Computed properties of InCu5Sn2 (Amm2)

InCu5Sn2 was derived from AgCu5Sn2 (Amm2; itself made from Cu3Sn by substitution) by replacing Ag by In.

Method
We optimised the atoms and lattice with plane-wave PBEsol, keeping the symmetry. For comparison we relaxed it with the machine-learned potential MACE-MPA-0 and r2SCAN.

Computing times, on virtual CPUs of a shared AMD EPYC server
Method | k-points | One run
PBEsol | 8×7×7 | 96 s on 1 CPU
r2SCAN | 8×7×7 | 2.7 min on 1 CPU
HSE06 | 7×6×6 | 99 s on 6 CPUs
MACE-MPA-0 | n/a | under 1 s on 1 CPU
One run is the wall time to compute the 8-atom cell from scratch, at fixed geometry with those k-points, plus any analysis of its bands, orbitals and charges, which differs between methods.

A machine-learned potential finds that this structure, once disturbed, distorts and gains at least 53 meV per atom. In a related crystal, the density of states at E_F still moved on a denser k-mesh. The density of states is a broadened average over interpolated bands, and can be 20% or more from the value at the Fermi level itself.

Structure
The crystal is orthorhombic (Amm2). Its primitive cell in JSON:
{"lattice_angstrom": [[4.2503, 0.0, 0.0], [0.0, 3.0894, 4.8222], [0.0, -3.0894, 4.8222]], "species": ["Cu", "Cu", "Cu", "Cu", "Cu", "In", "Sn", "Sn"], "fractional": [[0.5, 0.72, 0.1413], [0.5, 0.1413, 0.72], [0.0, 0.8756, 0.2901], [0.0, 0.2901, 0.8756], [0.5, 0.1645, 0.1645], [0.0, 0.8359, 0.8359], [0.5, 0.6297, 0.6297], [0.0, 0.3429, 0.3429]]}

Properties
Method | Formation energy (eV/atom) | Volume per atom (Å³) | Density of states at E_F (states/eV per atom) | Highest phonon at Γ (cm⁻¹)
PBEsol | 0.095 | 15.83 | 0.24 | 208
MACE-MPA-0 | 0.104 | 16.60 | n/a | 183
r2SCAN | 0.144 | 16.16 | 0.23 | n/a

It has no band gap in PBEsol. It has none in HSE06 either.

Stability
At 0 K, PBEsol finds it unstable against strain. In PBEsol it is unstable against its elements.